Computed properties of HfZr2VN4 (P3m1)

HfZr2VN4 was derived from HfZr2MoN4 (P3m1; itself made from ZrN by substitution) by replacing Mo by V.

The geometry is from r2SCAN (500 eV cutoff) under symmetry constraints. Values from the hybrid HSE06 follow a separate relaxation.

Computing times, on virtual CPUs of a shared AMD EPYC server
Method | k-points | One run
r2SCAN | 15×15×4 | 97 s on 1 CPU
r2SCAN+SOC | 15×15×4 | 3.7 min on 1 CPU
HSE06 | 12×12×3 | 95 s on 4 CPUs
One run is the wall time to compute the 8-atom cell from scratch, at fixed geometry with those k-points, plus any analysis of its bands, orbitals and charges, which differs between methods.

The resistivity is only the part that phonons cause in a perfect, ordered crystal, by the Boltzmann equation with harmonic phonons and no thermal expansion. In tests, half of 74 compounds measured 1.1 to 2 times r2SCAN's value, or 1.2 to 2.1 times PBEsol's, in part from their defects. A quarter measured more, carbides often several times as much, and a few about a third less than was computed. Spin-orbit coupling is left out, and can matter with Hf: in tests with Ta, W, Re, Ir and Pt, leaving it out put the resistivity 4 to 36% low. With a mean free path under about 3 nm a real metal's resistivity begins to saturate. That is left out, and may be why PBEsol puts titanium's and vanadium's about 25% high. Vanadium's is 60% high in r2SCAN, which makes its coupling too strong. The mean over directions is the inverse of the mean conductivity, and is near a polycrystal's value. HSE06 tends to make a metal's bands too wide and its moments too large, so a GGA is often nearer to measurement.

data_HfZr2VN4
_symmetry_space_group_name_H-M 'P3m1'
_symmetry_Int_Tables_number 156
_cell_length_a 3.079
_cell_length_b 3.079
_cell_length_c 10.812
_cell_angle_alpha 90
_cell_angle_beta 90
_cell_angle_gamma 120
loop_
_atom_site_label
_atom_site_fract_x
_atom_site_fract_y
_atom_site_fract_z
N1 0.3333 0.6667 0.9859
N2 0.3333 0.6667 0.2477
N3 0.3333 0.6667 0.5063
N4 0.3333 0.6667 0.7599
Zr1 0 0 0.376
Zr2 0.6667 0.3333 0.1186
V1 0 0 0.8744
Hf1 0.6667 0.3333 0.6312

Method | Formation energy (eV/atom) | Volume per atom (Å³) | Resistivity from phonons at 300 K (mean over directions), in μΩ cm
r2SCAN | −1.587 | 11.09 | 100.7
HSE06 | −1.482 | 10.94 | n/a

It has no band gap in r2SCAN, and the states at the Fermi level are mainly Zr d and V d. It has none in HSE06 either. PBEsol in a DFT program disagrees on the resistivity from phonons at 300 K (mean over directions), giving 63.8 μΩ cm.

At 0 K, r2SCAN finds no imaginary vibration in a supercell of 400 atoms.